Crystal record: Al7P3Bi2Sb2 (R3m)

Al7P3Bi2Sb2 was built from In7P3As2Sb2 (R3m; itself made from InSb by substitution) by replacing As by Bi, then replacing In by Al.

Our DFT code relaxed the cell in r2SCAN, with our DFT code's soft PAW datasets, plane waves to 500 eV, Gaussian smearing of 0.1 eV. That geometry also served for the hybrid HSE06 (our DFT code). A copy was also relaxed with PBEsol (our DFT code).

Computing times, on virtual CPUs of a shared AMD EPYC server
Method | k-points | One run
r2SCAN (our DFT code) | 7×7×7 | 3.3 min on 1 CPU
r2SCAN (VASP) | 7×7×7 | not given
PBEsol (our DFT code) | 7×7×7 | 2 min on 1 CPU
MS1 (VASP) | 7×7×7 | not given
r2SCAN+SOC (our DFT code) | 7×7×7 | 1.8 min on 4 CPUs
HISS (our DFT code) | 4×4×4 | 64 s on 4 CPUs
HSE06 (our DFT code) | 4×4×4 | 65 s on 4 CPUs
One run is the wall time to compute the 14-atom cell from scratch, at fixed geometry with those k-points, plus any analysis of its bands, orbitals and charges, which differs between methods.

Spin-orbit coupling is left out of the properties listed below, though the crystal holds Bi and Sb. The formation energy's elemental references include orthorhombic P.

data_Al7P3Bi2Sb2
_symmetry_space_group_name_H-M 'R3m'
_symmetry_Int_Tables_number 160
_cell_length_a 4.185
_cell_length_b 4.185
_cell_length_c 72.186
_cell_angle_alpha 90
_cell_angle_beta 90
_cell_angle_gamma 120
loop_
_atom_site_label
_atom_site_fract_x
_atom_site_fract_y
_atom_site_fract_z
P1 0 0 0.0371
P2 0 0 0.1804
P3 0 0 0.8893
Bi1 0 0 0.603
Bi2 0 0 0.3224
Al1 0 0 0.0042
Al2 0 0 0.713
Al3 0 0 0.4302
Al4 0 0 0.1474
Al5 0 0 0.8563
Al6 0 0 0.5652
Al7 0 0 0.2847
Sb1 0 0 0.7499
Sb2 0 0 0.467

Property | r2SCAN | HSE06 | PBEsol
Band gap (eV) | 0.19 | 0.41 | 0.00
Formation energy (eV/atom) | −0.287 | n/a | −0.151
Volume per atom (Å³) | 26.07 | n/a | 25.85
Bulk modulus (GPa) | n/a | n/a | 58
Shear modulus (GPa) | n/a | n/a | 29

The r2SCAN gap is so narrow that the bands may be crossed or inverted. The hybrid HISS in our DFT code disagrees on the band gap, giving 0.70 eV.

At 0 K, PBEsol finds no imaginary vibration at the zone centre.